Relaxed structures: RuPt4Cu2Al

One point defect at a time was put into RuPt4Cu2Al: Al-on-Cu antisite (next to 8 Pt and 4 Ru); Al-on-Ru antisite; Ru-on-Pt antisite. The perfect cell has 32 atoms. Its lattice was held, and the atoms relaxed.

RuPt4Cu2Al (P4/mmm), relaxed in r2SCAN:
{"group": "P4/mmm", "cell": {"a": 3.876, "c": 7.428}, "sites": [["Al", "1a", 0, 0, 0], ["Cu", "1c", 0.5, 0.5, 0], ["Cu", "1d", 0.5, 0.5, 0.5], ["Pt", "4i", 0, 0.5, 0.2457], ["Ru", "1b", 0, 0, 0.5]]}

RuPt4Cu2Al (P4/mmm), relaxed in PBEsol:
{"group": "P4/mmm", "cell": {"a": 3.854, "c": 7.412}, "sites": [["Al", "1a", 0, 0, 0], ["Cu", "1c", 0.5, 0.5, 0], ["Cu", "1d", 0.5, 0.5, 0.5], ["Pt", "4i", 0, 0.5, 0.2467], ["Ru", "1b", 0, 0, 0.5]]}

A neutral Al-on-Cu antisite (next to 8 Pt and 4 Ru) in RuPt4Cu2Al (P4/mmm), 32-atom cell, relaxed in r2SCAN:
{"group": "I4/mmm", "cell": {"a": 7.752, "c": 14.856}, "sites": [["Al", "2b", 0, 0, 0.5], ["Al", "8f", 0.25, 0.25, 0.25], ["Cu", "2a", 0, 0, 0], ["Cu", "4c", 0, 0.5, 0], ["Cu", "4d", 0, 0.5, 0.25], ["Cu", "4e", 0, 0, 0.2495], ["Pt", "16n", 0, 0.2502, 0.1274], ["Pt", "16n", 0, 0.2508, 0.3725], ["Ru", "8h", 0.25, 0.25, 0.5]]}

A neutral Al-on-Cu antisite (next to 8 Pt and 4 Ru) in RuPt4Cu2Al (P4/mmm), 32-atom cell, relaxed in PBEsol:
{"group": "I4/mmm", "cell": {"a": 7.709, "c": 14.823}, "sites": [["Al", "2b", 0, 0, 0.5], ["Al", "8f", 0.25, 0.25, 0.25], ["Cu", "2a", 0, 0, 0], ["Cu", "4c", 0, 0.5, 0], ["Cu", "4d", 0, 0.5, 0.25], ["Cu", "4e", 0, 0, 0.2498], ["Pt", "16n", 0, 0.2501, 0.127], ["Pt", "16n", 0, 0.251, 0.3731], ["Ru", "8h", 0.2494, 0.2494, 0]]}

A neutral Al-on-Ru antisite in RuPt4Cu2Al (P4/mmm), 32-atom cell, relaxed in r2SCAN:
{"group": "I4/mmm", "cell": {"a": 7.752, "c": 14.856}, "sites": [["Al", "2a", 0, 0, 0], ["Al", "4d", 0, 0.5, 0.25], ["Al", "4e", 0, 0, 0.2502], ["Cu", "8f", 0.25, 0.25, 0.25], ["Cu", "8h", 0.2468, 0.2468, 0.5], ["Pt", "16n", 0, 0.2487, 0.1254], ["Pt", "16n", 0, 0.25, 0.3721], ["Ru", "2b", 0, 0, 0.5], ["Ru", "4c", 0, 0.5, 0]]}

A neutral Al-on-Ru antisite in RuPt4Cu2Al (P4/mmm), 32-atom cell, relaxed in PBEsol:
{"group": "I4/mmm", "cell": {"a": 7.709, "c": 14.823}, "sites": [["Al", "2a", 0, 0, 0], ["Al", "4d", 0, 0.5, 0.25], ["Al", "4e", 0, 0, 0.25], ["Cu", "8f", 0.25, 0.25, 0.25], ["Cu", "8h", 0.2471, 0.2471, 0.5], ["Pt", "16n", 0, 0.2492, 0.1253], ["Pt", "16n", 0, 0.2498, 0.3727], ["Ru", "2b", 0, 0, 0.5], ["Ru", "4c", 0, 0.5, 0]]}

A neutral Ru-on-Pt antisite in RuPt4Cu2Al (P4/mmm), 32-atom cell, relaxed in r2SCAN:
32
Lattice="0 7.7516 0 -7.7516 0 0 3.8758 3.8758 7.4278" pbc="T T T"
Al -3.876 0.003 0
Cu -5.899 1.938 0.016
Cu -1.853 1.938 0.016
Al -3.876 3.873 0
Pt -3.876 1.938 1.775
Pt -5.82 3.855 1.811
Pt -1.932 3.855 1.811
Pt -3.876 5.814 1.825
Pt 0 5.814 1.814
Pt -5.82 7.772 1.811
Pt -1.932 7.772 1.811
Ru 0 1.938 2.031
Ru 0 3.793 3.673
Ru -3.876 3.891 3.701
Cu -1.909 5.814 3.703
Cu 1.909 5.814 3.703
Ru -3.876 7.737 3.701
Ru 0 7.834 3.673
Cu -5.754 9.69 3.723
Cu -1.997 9.69 3.723
Pt -1.93 3.885 5.588
Pt 1.93 3.885 5.588
Pt -3.876 5.814 5.591
Pt 0 5.814 5.644
Pt -1.93 7.742 5.588
Pt 1.93 7.742 5.588
Pt -3.876 9.689 5.614
Pt 0 9.689 5.619
Al -3.876 7.76 7.423
Cu -1.932 9.69 7.427
Cu 1.932 9.69 7.427
Al -3.876 11.619 7.423

A neutral Ru-on-Pt antisite in RuPt4Cu2Al (P4/mmm), 32-atom cell, relaxed in PBEsol:
32
Lattice="0 7.7088 0 -7.7088 0 0 3.8544 3.8544 7.4116" pbc="T T T"
Al -3.854 0.002 0
Cu -5.856 1.927 0.014
Cu -1.853 1.927 0.014
Al -3.854 3.852 0
Pt -3.854 1.927 1.785
Pt -5.789 3.834 1.816
Pt -1.92 3.834 1.816
Pt -3.854 5.782 1.828
Pt 0 5.782 1.819
Pt -5.789 7.729 1.816
Pt -1.92 7.729 1.816
Ru 0 1.927 2.019
Ru 0 3.779 3.67
Ru -3.854 3.867 3.693
Cu -1.903 5.782 3.694
Cu 1.903 5.782 3.694
Ru -3.854 7.696 3.693
Ru 0 7.784 3.67
Cu -5.731 9.636 3.714
Cu -1.978 9.636 3.714
Pt -1.921 3.863 5.568
Pt 1.921 3.863 5.568
Pt -3.854 5.782 5.574
Pt 0 5.782 5.616
Pt -1.921 7.7 5.568
Pt 1.921 7.7 5.568
Pt -3.854 9.636 5.594
Pt 0 9.636 5.598
Al -3.854 7.714 7.409
Cu -1.922 9.636 7.411
Cu 1.922 9.636 7.411
Al -3.854 11.558 7.409
